Relaxed structures: Zr5C2N3

Biaxial strain was applied to Zr5C2N3 in the (0001) plane. Positive strain is tensile. Indices refer to the conventional cell of the ordered crystal (R-3m). On the cubic axes of the simpler crystal in which C and N aren't told apart, (0001) is of the type {111}. The atoms and the rest of the lattice relaxed, so that the only stress is the imposed one.

Zr5C2N3 (R-3m), -0.75% biaxial strain in the (0001) plane, relaxed in PBE (VASP):
{"group": "R-3m", "cell": {"a": 3.262, "c": 40.371}, "sites": [["C", "6c", 0, 0, 0.4001], ["N", "3a", 0, 0, 0], ["N", "6c", 0, 0, 0.1988], ["Zr", "3b", 0, 0, 0.5], ["Zr", "6c", 0, 0, 0.1], ["Zr", "6c", 0, 0, 0.2992]]}

Zr5C2N3 (R-3m), -1.5% biaxial strain in the (0001) plane, relaxed in PBE (VASP):
{"group": "R-3m", "cell": {"a": 3.237, "c": 40.565}, "sites": [["C", "6c", 0, 0, 0.4001], ["N", "3a", 0, 0, 0], ["N", "6c", 0, 0, 0.1988], ["Zr", "3b", 0, 0, 0.5], ["Zr", "6c", 0, 0, 0.1], ["Zr", "6c", 0, 0, 0.2993]]}

Zr5C2N3 (R-3m), -2.25% biaxial strain in the (0001) plane, relaxed in PBE (VASP):
{"group": "R-3m", "cell": {"a": 3.213, "c": 40.766}, "sites": [["C", "6c", 0, 0, 0.4001], ["N", "3a", 0, 0, 0], ["N", "6c", 0, 0, 0.1989], ["Zr", "3b", 0, 0, 0.5], ["Zr", "6c", 0, 0, 0.0999], ["Zr", "6c", 0, 0, 0.2993]]}

Zr5C2N3 (R-3m), -2.25% biaxial strain in the (0001) plane, other dimensions held, relaxed in PBE (VASP):
{"group": "R-3m", "cell": {"a": 3.213, "c": 40.183}, "sites": [["C", "6c", 0, 0, 0.4001], ["N", "3a", 0, 0, 0], ["N", "6c", 0, 0, 0.1989], ["Zr", "3b", 0, 0, 0.5], ["Zr", "6c", 0, 0, 0.1], ["Zr", "6c", 0, 0, 0.2993]]}
